Relaxed structures: CdHgSe2

Biaxial strain was applied to CdHgSe2 in the (0001) plane. Positive strain is tensile. The atoms and the rest of the lattice relaxed, so that the only stress is the imposed one.

CdHgSe2 (P3m1), -1% biaxial strain in the (0001) plane, relaxed in r2SCAN (VASP):
{"group": "P3m1", "cell": {"a": 4.319, "c": 7.18}, "sites": [["Cd", "1a", 0, 0, 0.4996], ["Hg", "1b", "1/3", "2/3", 0.9965], ["Se", "1a", 0, 0, 0.1284], ["Se", "1b", "1/3", "2/3", 0.6239]]}

CdHgSe2 (P3m1), -1% biaxial strain in the (0001) plane, relaxed in PBE (Quantum ESPRESSO):
{"group": "P3m1", "cell": {"a": 4.367, "c": 7.258}, "sites": [["Cd", "1a", 0, 0, 0.4995], ["Hg", "1b", "1/3", "2/3", 0.9969], ["Se", "1a", 0, 0, 0.1281], ["Se", "1b", "1/3", "2/3", 0.6238]]}

CdHgSe2 (P3m1), -1% biaxial strain in the (0001) plane, relaxed in PBEsol (SIESTA):
{"group": "P3m1", "cell": {"a": 4.311, "c": 7.116}, "sites": [["Cd", "1a", 0, 0, 0.499], ["Hg", "1b", "1/3", "2/3", 0.9987], ["Se", "1a", 0, 0, 0.1266], ["Se", "1b", "1/3", "2/3", 0.624]]}

CdHgSe2 (P3m1), -0.5% biaxial strain in the (0001) plane, relaxed in r2SCAN (VASP):
{"group": "P3m1", "cell": {"a": 4.341, "c": 7.148}, "sites": [["Cd", "1a", 0, 0, 0.5006], ["Hg", "1b", "1/3", "2/3", 0.9977], ["Se", "1a", 0, 0, 0.1273], ["Se", "1b", "1/3", "2/3", 0.6227]]}

CdHgSe2 (P3m1), -0.5% biaxial strain in the (0001) plane, relaxed in PBE (Quantum ESPRESSO):
{"group": "P3m1", "cell": {"a": 4.389, "c": 7.23}, "sites": [["Cd", "1a", 0, 0, 0.5004], ["Hg", "1b", "1/3", "2/3", 0.998], ["Se", "1a", 0, 0, 0.1272], ["Se", "1b", "1/3", "2/3", 0.6228]]}

CdHgSe2 (P3m1), -0.5% biaxial strain in the (0001) plane, relaxed in PBEsol (SIESTA):
{"group": "P3m1", "cell": {"a": 4.332, "c": 7.081}, "sites": [["Cd", "1a", 0, 0, 0.5001], ["Hg", "1b", "1/3", "2/3", 0.0001], ["Se", "1a", 0, 0, 0.1253], ["Se", "1b", "1/3", "2/3", 0.6228]]}

CdHgSe2 (P3m1), +0.5% biaxial strain in the (0001) plane, relaxed in r2SCAN (VASP):
{"group": "P3m1", "cell": {"a": 4.385, "c": 7.084}, "sites": [["Cd", "1a", 0, 0, 0.5027], ["Hg", "1b", "1/3", "2/3", 0.0001], ["Se", "1a", 0, 0, 0.1251], ["Se", "1b", "1/3", "2/3", 0.6204]]}

CdHgSe2 (P3m1), +0.5% biaxial strain in the (0001) plane, relaxed in PBE (Quantum ESPRESSO):
{"group": "P3m1", "cell": {"a": 4.433, "c": 7.17}, "sites": [["Cd", "1a", 0, 0, 0.5022], ["Hg", "1b", "1/3", "2/3", 0.0001], ["Se", "1a", 0, 0, 0.1253], ["Se", "1b", "1/3", "2/3", 0.6207]]}

CdHgSe2 (P3m1), +0.5% biaxial strain in the (0001) plane, relaxed in PBEsol (SIESTA):
{"group": "P3m1", "cell": {"a": 4.376, "c": 7.005}, "sites": [["Cd", "1a", 0, 0, 0.5022], ["Hg", "1b", "1/3", "2/3", 0.003], ["Se", "1a", 0, 0, 0.1227], ["Se", "1b", "1/3", "2/3", 0.6204]]}

CdHgSe2 (P3m1), +1% biaxial strain in the (0001) plane, relaxed in r2SCAN (VASP):
{"group": "P3m1", "cell": {"a": 4.406, "c": 7.053}, "sites": [["Cd", "1a", 0, 0, 0.5037], ["Hg", "1b", "1/3", "2/3", 0.0012], ["Se", "1a", 0, 0, 0.1241], ["Se", "1b", "1/3", "2/3", 0.6193]]}

CdHgSe2 (P3m1), +1% biaxial strain in the (0001) plane, relaxed in PBE (Quantum ESPRESSO):
{"group": "P3m1", "cell": {"a": 4.455, "c": 7.141}, "sites": [["Cd", "1a", 0, 0, 0.503], ["Hg", "1b", "1/3", "2/3", 0.0011], ["Se", "1a", 0, 0, 0.1243], ["Se", "1b", "1/3", "2/3", 0.6198]]}

CdHgSe2 (P3m1), +1% biaxial strain in the (0001) plane, relaxed in PBEsol (SIESTA):
{"group": "P3m1", "cell": {"a": 4.398, "c": 6.967}, "sites": [["Cd", "1a", 0, 0, 0.5032], ["Hg", "1b", "1/3", "2/3", 0.0045], ["Se", "1a", 0, 0, 0.1214], ["Se", "1b", "1/3", "2/3", 0.6192]]}

CdHgSe2 (P3m1), +1% biaxial strain in the (0001) plane, other dimensions held, relaxed in r2SCAN (VASP):
{"group": "P3m1", "cell": {"a": 4.406, "c": 7.116}, "sites": [["Cd", "1a", 0, 0, 0.5028], ["Hg", "1b", "1/3", "2/3", 0], ["Se", "1a", 0, 0, 0.1251], ["Se", "1b", "1/3", "2/3", 0.6203]]}

CdHgSe2 (P3m1), +1% biaxial strain in the (0001) plane, other dimensions held, relaxed in PBE (Quantum ESPRESSO):
{"group": "P3m1", "cell": {"a": 4.455, "c": 7.201}, "sites": [["Cd", "1a", 0, 0, 0.5022], ["Hg", "1b", "1/3", "2/3", 0.0002], ["Se", "1a", 0, 0, 0.1252], ["Se", "1b", "1/3", "2/3", 0.6207]]}

CdHgSe2 (P3m1), +1% biaxial strain in the (0001) plane, other dimensions held, relaxed in PBEsol (SIESTA):
{"group": "P3m1", "cell": {"a": 4.398, "c": 7.043}, "sites": [["Cd", "1a", 0, 0, 0.5021], ["Hg", "1b", "1/3", "2/3", 0.003], ["Se", "1a", 0, 0, 0.1226], ["Se", "1b", "1/3", "2/3", 0.6206]]}
